Relaxed structures: InLiO

Biaxial strain was applied to InLiO in the (001) plane. Positive strain is tensile. Indices refer to the conventional cell of the ordered crystal (P4/mmm). The atoms and the rest of the lattice relaxed, so that the only stress is the imposed one.

InLiO (P4/mmm), +0.5% biaxial strain in the (001) plane, relaxed in PBEsol (VASP):
{"group": "P4/mmm", "cell": {"a": 2.996, "c": 4.455}, "sites": [["In", "1a", 0, 0, 0], ["Li", "1d", 0.5, 0.5, 0.5], ["O", "1b", 0, 0, 0.5]]}

InLiO (P4/mmm), +1% biaxial strain in the (001) plane, relaxed in PBEsol (VASP):
{"group": "P4/mmm", "cell": {"a": 3.011, "c": 4.45}, "sites": [["In", "1a", 0, 0, 0], ["Li", "1d", 0.5, 0.5, 0.5], ["O", "1b", 0, 0, 0.5]]}

InLiO (P4/mmm), +1.5% biaxial strain in the (001) plane, relaxed in PBEsol (VASP):
{"group": "P4/mmm", "cell": {"a": 3.026, "c": 4.446}, "sites": [["In", "1a", 0, 0, 0], ["Li", "1d", 0.5, 0.5, 0.5], ["O", "1b", 0, 0, 0.5]]}

InLiO (P4/mmm), +1.5% biaxial strain in the (001) plane, other dimensions held, relaxed in PBEsol (VASP):
{"group": "P4/mmm", "cell": {"a": 3.026, "c": 4.459}, "sites": [["In", "1a", 0, 0, 0], ["Li", "1d", 0.5, 0.5, 0.5], ["O", "1b", 0, 0, 0.5]]}
